CuZnHgBO4 (I-4)

This crystal was modelled from CuHg2BS4 (I-4) by replacing 50% of the Hg by Zn in an ordered pattern, then replacing S by O.

How was it computed?
r2SCAN: meta-GGA DFT (our DFT code), gave the structure
PBEsol: plane-wave DFT (our DFT code), relaxed for itself
MACE-MPA-0: machine-learned potential, relaxed for itself

Computing times, on virtual CPUs of a shared AMD EPYC server
Method | k-points | One run
r2SCAN (our DFT code) | 12×12×12 | 2.6 min on 2 CPUs
PBEsol (our DFT code) | 12×12×12 | 3.4 min on 1 CPU
MS1 (VASP) | 12×12×12 | not given
r2SCAN (our DFT code, second run) | 12×12×12 | 54 s on 4 CPUs
HSE06 (VASP) | 7×7×7 | not given
MACE-MPA-0 | n/a | under 1 s on 1 CPU
One run is the wall time to compute the 8-atom cell from scratch, at fixed geometry with those k-points, plus any analysis of its bands, orbitals and charges, which differs between methods.

A machine-learned potential finds that this structure, once disturbed, distorts and gains at least 6 meV per atom. The density of states is a broadened average over interpolated bands, and can be 20% or more from the value at the Fermi level itself. The spins were started parallel, and another order may lie lower.

What does the calculation predict?
Property | Method and value
Formation energy (eV/atom) | r2SCAN gives −1.300, PBEsol gives −1.215, MACE-MPA-0 gives −1.282
Spin moment per atom (μB) | r2SCAN gives 0.02, PBEsol gives 0.02
Volume per atom (Å³) | r2SCAN gives 10.77, PBEsol gives 10.68, MACE-MPA-0 gives 11.32
Density of states at E_F (states/eV per atom) | r2SCAN gives 0.36, PBEsol gives 0.48

It has no band gap in r2SCAN, and the states at the Fermi level are mainly Cu d and O p. The hybrid HSE06 in our DFT code has no result, as its electronic state failed the program's own checks.

What is known of its stability?
At 0 K, r2SCAN finds it unstable, with imaginary vibration at the zone centre (down to 57i cm⁻¹).

Where are the atoms?
{"space_group": "I-4 (No. 82)", "abc_angstrom": [4.71, 4.71, 7.77], "angles": [90, 90, 90], "sites": [["B", "2c", 0, 0.5, 0.25], ["O", "8g", 0.1883, 0.3322, 0.1352], ["Cu", "2a", 0, 0, 0], ["Zn", "2b", 0, 0, 0.5], ["Hg", "2d", 0.5, 0, 0.25]]}